Relaxed structures: Zn4SSe3

In Zn4SSe3, one Se atom in 12 (site 2 of 2) was replaced by P or Br. All runs used one cell of 32 atoms, in which the atoms and the lattice relaxed.

P substituting for Se (site 2 of 2) in Zn4SSe3 (I-42m), 1 in 12, relaxed in r2SCAN (VASP):
{"group": "I-4m2", "cell": {"a": 7.855, "c": 22.499}, "sites": [["P", "2b", 0, 0, 0.5], ["S", "4e", 0, 0, 0.2509], ["S", "4f", 0, 0.5, 0.0008], ["Se", "2a", 0, 0, 0], ["Se", "2c", 0, 0.5, 0.25], ["Se", "2d", 0, 0.5, 0.75], ["Se", "16j", 0.2488, 0.2509, 0.1246], ["Zn", "8i", 0, 0.2406, 0.1895], ["Zn", "8i", 0, 0.243, 0.6881], ["Zn", "8i", 0, 0.2443, 0.4423], ["Zn", "8i", 0, 0.2599, 0.9395]]}

P substituting for Se (site 2 of 2) in Zn4SSe3 (I-42m), 1 in 12, relaxed in PBEsol (VASP):
{"group": "I-4m2", "cell": {"a": 7.818, "c": 22.386}, "sites": [["P", "2b", 0, 0, 0.5], ["S", "4e", 0, 0, 0.2504], ["S", "4f", 0, 0.5, 0.0011], ["Se", "2a", 0, 0, 0], ["Se", "2c", 0, 0.5, 0.25], ["Se", "2d", 0, 0.5, 0.75], ["Se", "16j", 0.2489, 0.2507, 0.3754], ["Zn", "8i", 0, 0.241, 0.1891], ["Zn", "8i", 0, 0.2421, 0.6885], ["Zn", "8i", 0, 0.2442, 0.4424], ["Zn", "8i", 0, 0.2607, 0.9396]]}

Br substituting for Se (site 2 of 2) in Zn4SSe3 (I-42m), 1 in 12, relaxed in r2SCAN (VASP):
{"group": "I-4m2", "cell": {"a": 7.985, "c": 22.471}, "sites": [["Br", "2b", 0, 0, 0.5], ["S", "4e", 0, 0, 0.2502], ["S", "4f", 0, 0.5, 0.5011], ["Se", "2a", 0, 0, 0], ["Se", "2c", 0, 0.5, 0.25], ["Se", "2d", 0, 0.5, 0.75], ["Se", "16j", 0.2484, 0.2504, 0.8745], ["Zn", "8i", 0, 0.2413, 0.1901], ["Zn", "8i", 0, 0.2414, 0.6901], ["Zn", "8i", 0, 0.2556, 0.9392], ["Zn", "8i", 0, 0.2786, 0.4338]]}

Br substituting for Se (site 2 of 2) in Zn4SSe3 (I-42m), 1 in 12, relaxed in PBEsol (VASP):
{"group": "I-4m2", "cell": {"a": 7.944, "c": 22.355}, "sites": [["Br", "2b", 0, 0, 0.5], ["S", "4e", 0, 0, 0.25], ["S", "4f", 0, 0.5, 0.5014], ["Se", "2a", 0, 0, 0], ["Se", "2c", 0, 0.5, 0.25], ["Se", "2d", 0, 0.5, 0.75], ["Se", "16j", 0.2485, 0.2505, 0.8746], ["Zn", "8i", 0, 0.2409, 0.6901], ["Zn", "8i", 0, 0.2414, 0.1899], ["Zn", "8i", 0, 0.2556, 0.939], ["Zn", "8i", 0, 0.2781, 0.4343]]}
